Relaxed structures: BaNi2As2

Biaxial strain was applied to BaNi2As2 in the (001) plane. Positive strain is tensile. Indices refer to the conventional cell of the ordered crystal (C2/m). On the tetragonal axes of the simpler crystal in which Ni and Ba aren't told apart, (001) is of the type {101}. The atoms and the rest of the lattice relaxed, so that the only stress is the imposed one.

BaNi2As2 (C2/m), relaxed in PBE (VASP):
{"group": "C2/m", "cell": {"a": 12.45, "b": 4.169, "c": 4.183, "beta": 109.2}, "sites": [["As", "4i", 0.1554, 0.5, 0.6385], ["Ba", "2a", 0, 0, 0], ["Ni", "4i", 0.2494, 0, 0.7732]]}

BaNi2As2 (C2/m), -2% biaxial strain in the (001) plane, relaxed in PBE (VASP):
{"group": "C2/m", "cell": {"a": 12.202, "b": 4.086, "c": 4.241, "beta": 108.83}, "sites": [["As", "4i", 0.1548, 0.5, 0.6286], ["Ba", "2a", 0, 0, 0], ["Ni", "4i", 0.2494, 0.5, 0.2102]]}

BaNi2As2 (C2/m), -1% biaxial strain in the (001) plane, relaxed in PBE (VASP):
{"group": "C2/m", "cell": {"a": 12.327, "b": 4.128, "c": 4.21, "beta": 109.01}, "sites": [["As", "4i", 0.1551, 0.5, 0.6336], ["Ba", "2a", 0, 0, 0], ["Ni", "4i", 0.2499, 0.5, 0.2184]]}

BaNi2As2 (C2/m), +1% biaxial strain in the (001) plane, relaxed in PBE (VASP):
{"group": "C2/m", "cell": {"a": 12.523, "b": 4.211, "c": 4.153, "beta": 108.98}, "sites": [["As", "4i", 0.1553, 0.5, 0.6508], ["Ba", "2a", 0, 0, 0], ["Ni", "4i", 0.2491, 0, 0.7568]]}

BaNi2As2 (C2/m), +2% biaxial strain in the (001) plane, relaxed in PBE (VASP):
{"group": "C2/m", "cell": {"a": 12.553, "b": 4.253, "c": 4.148, "beta": 108.21}, "sites": [["As", "4i", 0.1567, 0.5, 0.6493], ["Ba", "2a", 0, 0, 0], ["Ni", "4i", 0.2479, 0, 0.7628]]}

BaNi2As2 (C2/m), +2% biaxial strain in the (001) plane, other dimensions held, relaxed in PBE (VASP):
{"group": "C2/m", "cell": {"a": 12.661, "b": 4.253, "c": 4.192, "beta": 109.05}, "sites": [["As", "4i", 0.1578, 0.5, 0.6731], ["Ba", "2a", 0, 0, 0], ["Ni", "4i", 0.2485, 0, 0.7298]]}
